Relaxed structures: TlAlH4

Biaxial strain was applied to TlAlH4 in the (001) plane. Positive strain is tensile. The atoms and the rest of the lattice relaxed, so that the only stress is the imposed one.

TlAlH4 (I4/mcm), unstable to distortion according to a learned potential, relaxed in PBE (ABINIT):
{"group": "I4/mcm", "cell": {"a": 4.907, "c": 12.187}, "sites": [["Al", "4c", 0, 0, 0], ["H", "8f", 0, 0, 0.1414], ["H", "8h", 0.1999, 0.3001, 0.5], ["Tl", "4b", 0, 0.5, 0.25]]}

TlAlH4 (I4/mcm), unstable to distortion according to a learned potential, relaxed in PW91 (GPAW):
{"group": "I4/mcm", "cell": {"a": 4.873, "c": 12.121}, "sites": [["Al", "4c", 0, 0, 0], ["H", "8f", 0, 0, 0.1418], ["H", "8h", 0.1974, 0.3026, 0.5], ["Tl", "4b", 0, 0.5, 0.25]]}

TlAlH4 (I4/mcm), +1.5% biaxial strain in the (001) plane, relaxed in PBE (ABINIT):
{"group": "I4/mcm", "cell": {"a": 4.98, "c": 12.018}, "sites": [["Al", "4c", 0, 0, 0], ["H", "8f", 0, 0, 0.1429], ["H", "8h", 0.2103, 0.2897, 0.5], ["Tl", "4b", 0, 0.5, 0.25]]}

TlAlH4 (I4/mcm), +1.5% biaxial strain in the (001) plane, relaxed in PW91 (GPAW):
{"group": "I4/mcm", "cell": {"a": 4.947, "c": 11.972}, "sites": [["Al", "4c", 0, 0, 0], ["H", "8f", 0, 0, 0.1431], ["H", "8h", 0.2071, 0.2929, 0.5], ["Tl", "4b", 0, 0.5, 0.25]]}

TlAlH4 (I4/mcm), +3% biaxial strain in the (001) plane, relaxed in PBE (ABINIT):
{"group": "I4/mcm", "cell": {"a": 5.054, "c": 11.886}, "sites": [["Al", "4c", 0, 0, 0], ["H", "8f", 0, 0, 0.144], ["H", "8h", 0.2238, 0.2762, 0.5], ["Tl", "4b", 0, 0.5, 0.25]]}

TlAlH4 (I4/mcm), +3% biaxial strain in the (001) plane, relaxed in PW91 (GPAW):
{"group": "I4/mcm", "cell": {"a": 5.02, "c": 11.83}, "sites": [["Al", "4c", 0, 0, 0], ["H", "8f", 0, 0, 0.1443], ["H", "8h", 0.219, 0.281, 0.5], ["Tl", "4b", 0, 0.5, 0.25]]}

TlAlH4 (I4/mcm), +4.5% biaxial strain in the (001) plane, relaxed in PBE (ABINIT):
{"group": "I4/mcm", "cell": {"a": 5.127, "c": 11.751}, "sites": [["Al", "4c", 0, 0, 0], ["H", "8f", 0, 0, 0.1452], ["H", "8h", 0.2406, 0.2594, 0.5], ["Tl", "4b", 0, 0.5, 0.25]]}

TlAlH4 (I4/mcm), +4.5% biaxial strain in the (001) plane, relaxed in PW91 (GPAW):
{"group": "I4/mcm", "cell": {"a": 5.093, "c": 11.696}, "sites": [["Al", "4c", 0, 0, 0], ["H", "8f", 0, 0, 0.1454], ["H", "8h", 0.2405, 0.2595, 0.5], ["Tl", "4b", 0, 0.5, 0.25]]}

TlAlH4 (I4/mcm), +4.5% biaxial strain in the (001) plane, other dimensions held, relaxed in PBE (ABINIT):
{"group": "I4/mcm", "cell": {"a": 5.127, "c": 12.19}, "sites": [["Al", "4c", 0, 0, 0], ["H", "8f", 0, 0, 0.1414], ["H", "8h", 0.247, 0.253, 0.5], ["Tl", "4b", 0, 0.5, 0.25]]}

TlAlH4 (I4/mcm), +4.5% biaxial strain in the (001) plane, other dimensions held, relaxed in PW91 (GPAW):
{"group": "I4/mcm", "cell": {"a": 5.093, "c": 12.118}, "sites": [["Al", "4c", 0, 0, 0], ["H", "8f", 0, 0, 0.1418], ["H", "8h", 0.2478, 0.2522, 0.5], ["Tl", "4b", 0, 0.5, 0.25]]}
